Relaxed structures: Ru3CoNi2Al6

One point defect at a time was put into Ru3CoNi2Al6: Ru-on-Al antisite (8-fold site); Ni vacancy; Al-on-Ru antisite (site 2 of 2). The perfect cell has 24 atoms. Its lattice was held, and the atoms relaxed.

A neutral Ru-on-Al antisite (8-fold site) in Ru3CoNi2Al6 (I4/mmm), 24-atom cell, spin-polarized, relaxed in r2SCAN:
{"group": "C222", "cell": {"a": 5.835, "b": 17.5, "c": 5.835}, "sites": [["Al", "2a", 0, 0, 0], ["Al", "2c", 0, 0.5, 0.5], ["Al", "2d", 0, 0, 0.5], ["Al", "4g", 0, 0.169, 0], ["Al", "4g", 0, 0.3318, 0], ["Al", "4h", 0, 0.1704, 0.5], ["Al", "4h", 0, 0.331, 0.5], ["Co", "4k", 0.25, 0.25, 0.2504], ["Ni", "8l", 0.2444, 0.0852, 0.7441], ["Ru", "2b", 0, 0.5, 0], ["Ru", "4k", 0.25, 0.25, 0.7512], ["Ru", "8l", 0.2498, 0.0837, 0.2505]]}

A neutral Ru-on-Al antisite (8-fold site) in Ru3CoNi2Al6 (I4/mmm), 24-atom cell, spin-polarized, relaxed in PBEsol:
{"group": "C222", "cell": {"a": 5.828, "b": 17.478, "c": 5.828}, "sites": [["Al", "2a", 0, 0, 0], ["Al", "2c", 0, 0.5, 0.5], ["Al", "2d", 0, 0, 0.5], ["Al", "4g", 0, 0.1686, 0], ["Al", "4g", 0, 0.333, 0], ["Al", "4h", 0, 0.1709, 0.5], ["Al", "4h", 0, 0.3312, 0.5], ["Co", "4k", 0.25, 0.25, 0.2498], ["Ni", "8l", 0.2416, 0.0851, 0.7415], ["Ru", "2b", 0, 0.5, 0], ["Ru", "4k", 0.25, 0.25, 0.7524], ["Ru", "8l", 0.2492, 0.417, 0.2496]]}

A neutral Ni vacancy in Ru3CoNi2Al6 (I4/mmm), 24-atom cell, relaxed in r2SCAN:
23
Lattice="4.1257 4.1257 0 4.1257 -4.1257 0 -2.0629 -2.0629 -8.7501" pbc="T T T"
Ru 2.063 2.063 -8.723
Al 2.053 -4.118 -7.329
Al 0.008 -2.073 -7.329
Al 4.118 -2.053 -7.329
Al 2.073 -0.008 -7.329
Ru 0 0 -5.863
Ni 2.063 -2.063 -5.823
Ru 4.126 0 -5.818
Ni 2.063 2.063 -5.811
Al 2.096 -4.127 -4.363
Al 4.127 -2.096 -4.363
Al -0.002 -2.03 -4.363
Al 2.03 0.002 -4.363
Ru 2.063 -2.063 -2.922
Ni 4.126 0 -2.917
Ru 2.063 2.063 -2.92
Al 4.126 -2.086 -1.43
Al 2.04 0.001 -1.43
Al 6.211 -0.001 -1.43
Al 4.125 2.086 -1.43
Co 2.063 -2.063 -0.017
Ru 4.126 0 -0.009
Co 2.063 2.063 -0.026

A neutral Ni vacancy in Ru3CoNi2Al6 (I4/mmm), 24-atom cell, relaxed in PBEsol:
23
Lattice="4.1208 4.1208 0 4.1208 -4.1208 0 -2.0604 -2.0604 -8.7391" pbc="T T T"
Ru 2.06 2.06 -8.709
Al 2.049 -4.111 -7.318
Al 0.01 -2.072 -7.318
Al 4.111 -2.049 -7.318
Al 2.072 -0.01 -7.318
Ru 0 0 -5.86
Ni 2.06 -2.06 -5.811
Ru 4.121 0 -5.809
Ni 2.06 2.06 -5.802
Al 2.096 -4.122 -4.354
Al 4.122 -2.096 -4.354
Al -0.001 -2.025 -4.354
Al 2.025 0.001 -4.354
Ru 2.06 -2.06 -2.917
Ni 4.121 0 -2.915
Ru 2.06 2.06 -2.916
Al 4.122 -2.085 -1.432
Al 2.035 0.001 -1.432
Al 6.206 -0.001 -1.432
Al 4.12 2.085 -1.432
Co 2.06 -2.06 -0.019
Ru 4.121 0 -0.012
Co 2.06 2.06 -0.027

A neutral Al-on-Ru antisite (site 2 of 2) in Ru3CoNi2Al6 (I4/mmm), 24-atom cell, relaxed in r2SCAN:
{"group": "Cmmm", "cell": {"a": 5.835, "b": 17.5, "c": 5.835}, "sites": [["Al", "2a", 0, 0, 0], ["Al", "8m", 0.25, 0.25, 0.2465], ["Al", "16r", 0.2437, 0.416, 0.2566], ["Co", "2b", 0, 0.5, 0], ["Co", "2d", 0, 0, 0.5], ["Ni", "4i", 0, 0.165, 0], ["Ni", "4j", 0, 0.3305, 0.5], ["Ru", "2c", 0, 0.5, 0.5], ["Ru", "4i", 0, 0.3341, 0], ["Ru", "4j", 0, 0.1667, 0.5]]}

A neutral Al-on-Ru antisite (site 2 of 2) in Ru3CoNi2Al6 (I4/mmm), 24-atom cell, relaxed in PBEsol:
{"group": "Cmmm", "cell": {"a": 5.828, "b": 17.478, "c": 5.828}, "sites": [["Al", "2a", 0, 0, 0], ["Al", "8m", 0.25, 0.25, 0.2462], ["Al", "16r", 0.2436, 0.4158, 0.257], ["Co", "2b", 0, 0.5, 0], ["Co", "2d", 0, 0, 0.5], ["Ni", "4i", 0, 0.165, 0], ["Ni", "4j", 0, 0.3303, 0.5], ["Ru", "2c", 0, 0.5, 0.5], ["Ru", "4i", 0, 0.3342, 0], ["Ru", "4j", 0, 0.1668, 0.5]]}
